Relaxed structures: InSbO3

In a sheet of InSbO3, one In atom in 6 was replaced by Ge or Hg. All runs used one cell of 30 atoms, in which the atoms and the in-plane lattice relaxed.

A sheet of InSbO3, relaxed in PBEsol (VASP):
30
Lattice="0 9.3491 0 -8.0966 -4.6746 0 0 0 17.2091" pbc="T T F"
Sb -2.699 -1.558 6.515
Sb -5.398 3.116 6.515
Sb 0 3.116 6.515
O -6.327 -1.558 7.42
O -3.584 -0.026 7.42
O -6.283 1.584 7.42
O -0.885 1.584 7.42
O -3.628 3.116 7.42
O -6.283 4.649 7.42
O -0.885 4.649 7.42
O -3.584 6.258 7.42
O -0.929 7.791 7.42
In -5.398 -3.116 8.605
In -5.398 0 8.605
In 0 0 8.605
In -2.699 1.558 8.605
In -2.699 4.675 8.605
In 0 6.233 8.605
O -7.212 -3.091 9.789
O -4.469 -1.558 9.789
O -7.212 -0.026 9.789
O -1.814 -0.026 9.789
O -4.513 1.584 9.789
O -7.167 3.116 9.789
O -1.77 3.116 9.789
O -4.513 4.649 9.789
O -1.814 6.258 9.789
Sb -2.699 -1.558 10.694
Sb -5.398 3.116 10.694
Sb 0 3.116 10.694

A sheet of InSbO3, relaxed in r2SCAN (VASP):
30
Lattice="0 9.3156 0 -8.0675 -4.6578 0 0 0 17.2091" pbc="T T F"
Sb -2.689 -1.553 6.496
Sb -5.378 3.105 6.496
Sb 0 3.105 6.496
O -6.32 -1.553 7.422
O -3.563 -0.039 7.422
O -6.252 1.592 7.422
O -0.874 1.592 7.422
O -3.631 3.105 7.422
O -6.252 4.619 7.422
O -0.874 4.619 7.422
O -3.563 6.249 7.422
O -0.941 7.763 7.422
In -5.378 -3.105 8.605
In -5.378 0 8.605
In 0 0 8.605
In -2.689 1.553 8.605
In -2.689 4.658 8.605
In 0 6.21 8.605
O -7.194 -3.066 9.787
O -4.437 -1.553 9.787
O -7.194 -0.039 9.787
O -1.815 -0.039 9.787
O -4.504 1.592 9.787
O -7.126 3.105 9.787
O -1.748 3.105 9.787
O -4.504 4.619 9.787
O -1.815 6.249 9.787
Sb -2.689 -1.553 10.713
Sb -5.378 3.105 10.713
Sb 0 3.105 10.713

A sheet of InSbO3, relaxed in WC (SIESTA):
30
Lattice="0 9.4856 0 -8.2148 -4.7428 0 0 0 17.2091" pbc="T T F"
Sb -2.738 -1.581 6.524
Sb -5.477 3.162 6.524
Sb 0 3.162 6.524
O -6.391 -1.581 7.411
O -3.65 -0.001 7.411
O -6.389 1.582 7.411
O -0.912 1.582 7.411
O -3.652 3.162 7.411
O -6.389 4.742 7.411
O -0.912 4.742 7.411
O -3.65 6.325 7.411
O -0.914 7.905 7.411
In -5.477 -3.162 8.605
In -5.477 0 8.605
In 0 0 8.605
In -2.738 1.581 8.605
In -2.738 4.743 8.605
In 0 6.324 8.605
O -7.303 -3.161 9.798
O -4.563 -1.581 9.798
O -7.303 -0.001 9.798
O -1.826 -0.001 9.798
O -4.564 1.582 9.798
O -7.301 3.162 9.798
O -1.824 3.162 9.798
O -4.564 4.742 9.798
O -1.826 6.325 9.798
Sb -2.738 -1.581 10.685
Sb -5.477 3.162 10.685
Sb 0 3.162 10.685

Ge substituting for In in a sheet of InSbO3, 1 in 6, spin-polarized, relaxed in PBEsol (VASP):
30
Lattice="0 9.2837 0 -8.0399 -4.6418 0 0 0 17.2091" pbc="T T F"
Sb -5.37 3.107 6.511
Sb -0.006 3.08 6.511
Sb -2.664 7.739 6.511
O -6.278 -1.549 7.409
O -3.559 -0.02 7.409
O -6.243 1.569 7.409
O -3.599 3.087 7.418
O -0.875 4.623 7.418
O -3.567 6.215 7.418
O -0.821 1.508 7.455
O -6.323 4.598 7.455
O -0.896 7.819 7.455
In -5.388 -3.111 8.605
In -5.36 0 8.6
Ge 0 0 8.605
In -2.652 1.531 8.605
In -2.68 4.642 8.609
In 0 6.222 8.605
O -7.219 -3.134 9.754
O -4.441 -1.554 9.791
O -7.165 -0.018 9.791
O -1.716 -0.044 9.754
O -4.473 1.573 9.791
O -1.762 3.093 9.8
O -7.144 3.177 9.754
O -4.481 4.622 9.8
O -1.797 6.211 9.8
Sb -8.034 -1.562 10.699
Sb -2.67 -1.535 10.699
Sb -5.376 3.097 10.699

Ge substituting for In in a sheet of InSbO3, 1 in 6, spin-polarized, relaxed in r2SCAN (VASP):
30
Lattice="0 9.2505 0 -8.0112 -4.6252 0 0 0 17.2091" pbc="T T F"
Sb -5.354 3.095 6.493
Sb -0.003 3.066 6.493
Sb -2.654 7.715 6.493
O -6.27 -1.544 7.413
O -3.539 -0.033 7.413
O -6.213 1.577 7.413
O -3.604 3.077 7.42
O -0.863 4.591 7.42
O -3.545 6.208 7.42
O -0.813 1.515 7.453
O -6.293 4.572 7.453
O -0.906 7.789 7.453
In -5.369 -3.1 8.605
In -5.341 0 8.603
Ge 0 0 8.605
In -2.642 1.526 8.605
In -2.67 4.625 8.606
In 0 6.199 8.605
O -7.198 -3.11 9.756
O -4.407 -1.548 9.789
O -1.718 -0.054 9.756
O -7.148 -0.034 9.789
O -4.467 1.583 9.789
O -1.741 3.082 9.796
O -7.105 3.164 9.756
O -4.472 4.592 9.796
O -1.798 6.202 9.796
Sb -8.008 -1.559 10.716
Sb -2.657 -1.53 10.716
Sb -5.357 3.089 10.716

Ge substituting for In in a sheet of InSbO3, 1 in 6, spin-polarized, relaxed in WC (SIESTA):
30
Lattice="0 9.4161 0 -8.1546 -4.7081 0 0 0 17.2091" pbc="T T F"
Sb -5.439 3.148 6.517
Sb -0.007 3.132 6.517
Sb -2.709 7.844 6.517
O -6.34 -1.571 7.397
O -3.624 0.003 7.397
O -0.845 1.508 7.439
O -6.345 1.568 7.397
O -3.614 3.128 7.408
O -6.426 4.686 7.439
O -0.902 4.723 7.408
O -3.639 6.274 7.408
O -0.884 7.93 7.439
In -5.472 -3.159 8.605
In -5.436 0 8.599
Ge 0 0 8.605
In -2.683 1.549 8.605
In -2.718 4.708 8.61
In 0 6.319 8.605
O -7.309 -3.2 9.77
O -4.541 -1.58 9.801
O -7.253 0.015 9.801
O -1.729 -0.022 9.77
O -4.515 1.566 9.801
O -1.815 3.137 9.812
O -7.271 3.222 9.77
O -4.53 4.711 9.812
O -1.81 6.276 9.812
Sb -8.148 -1.576 10.692
Sb -2.716 -1.56 10.692
Sb -5.445 3.136 10.692

Hg substituting for In in a sheet of InSbO3, 1 in 6, spin-polarized, relaxed in PBEsol (VASP):
30
Lattice="0 9.4008 0 -8.1414 -4.7004 0 0 0 17.2091" pbc="T T F"
Sb -5.362 3.1 6.516
Sb -0.004 3.207 6.516
Sb -2.776 7.794 6.516
O -0.928 1.675 7.322
O -6.227 4.667 7.322
O -0.987 7.759 7.322
O -6.381 -1.562 7.433
O -3.598 -0.044 7.433
O -6.304 1.606 7.433
O -3.608 3.109 7.441
O -0.888 4.722 7.441
O -3.645 6.27 7.441
In -5.482 -3.165 8.605
In -5.428 0 8.602
Hg 0 0 8.605
In -2.66 1.535 8.605
In -2.714 4.7 8.607
In 0 6.33 8.605
O -4.534 -1.592 9.768
O -7.253 0.022 9.768
O -4.496 1.57 9.768
O -1.761 3.138 9.776
O -4.543 4.656 9.776
O -1.838 6.307 9.776
O -7.213 -3.025 9.887
O -1.915 -0.034 9.887
O -7.155 3.059 9.887
Sb -2.779 -1.6 10.693
Sb -8.138 -1.493 10.693
Sb -5.366 3.094 10.693

Hg substituting for In in a sheet of InSbO3, 1 in 6, spin-polarized, relaxed in r2SCAN (VASP):
30
Lattice="0 9.3708 0 -8.1153 -4.6854 0 0 0 17.2091" pbc="T T F"
Sb -2.772 -1.6 6.496
Sb -5.344 3.085 6.496
Sb 0.001 3.201 6.496
O -0.921 1.692 7.321
O -6.19 4.637 7.321
O -1.005 7.727 7.321
O -6.374 -1.556 7.436
O -3.581 -0.057 7.436
O -6.276 1.613 7.436
O -3.612 3.097 7.441
O -0.876 4.694 7.441
O -3.628 6.265 7.441
In -5.464 -3.155 8.605
In -5.41 0 8.609
Hg 0 0 8.605
In -2.651 1.531 8.605
In -2.705 4.685 8.6
In 0 6.31 8.605
O -4.503 -1.589 9.769
O -7.24 0.009 9.769
O -4.488 1.58 9.769
O -1.741 3.129 9.773
O -4.535 4.629 9.773
O -1.84 6.298 9.773
O -7.195 -2.994 9.888
O -1.925 -0.048 9.888
O -7.111 3.042 9.888
Sb -2.772 -1.601 10.713
Sb -5.343 3.086 10.713
Sb -0.001 3.201 10.713

Hg substituting for In in a sheet of InSbO3, 1 in 6, spin-polarized, relaxed in WC (SIESTA):
30
Lattice="0 9.5258 0 -8.2496 -4.7629 0 0 0 17.2091" pbc="T T F"
Sb -5.432 3.15 6.524
Sb -0.012 3.246 6.524
Sb -2.806 7.892 6.524
O -0.942 1.665 7.317
O -6.337 4.747 7.317
O -0.97 7.878 7.317
O -6.439 -1.587 7.419
O -3.656 -0.02 7.419
O -6.405 1.607 7.419
O -3.627 3.153 7.437
O -0.918 4.808 7.437
O -3.705 6.327 7.437
In -5.556 -3.208 8.605
In -5.5 0 8.59
Hg 0 0 8.605
In -2.694 1.555 8.605
In -2.75 4.763 8.619
In 0 6.416 8.605
O -4.623 -1.609 9.772
O -7.332 0.045 9.772
O -4.544 1.564 9.772
O -1.811 3.176 9.791
O -4.594 4.743 9.791
O -1.845 6.37 9.791
O -7.307 -3.098 9.892
O -1.913 -0.016 9.892
O -7.279 3.115 9.892
Sb -2.817 -1.613 10.685
Sb -8.238 -1.516 10.685
Sb -5.444 3.13 10.685
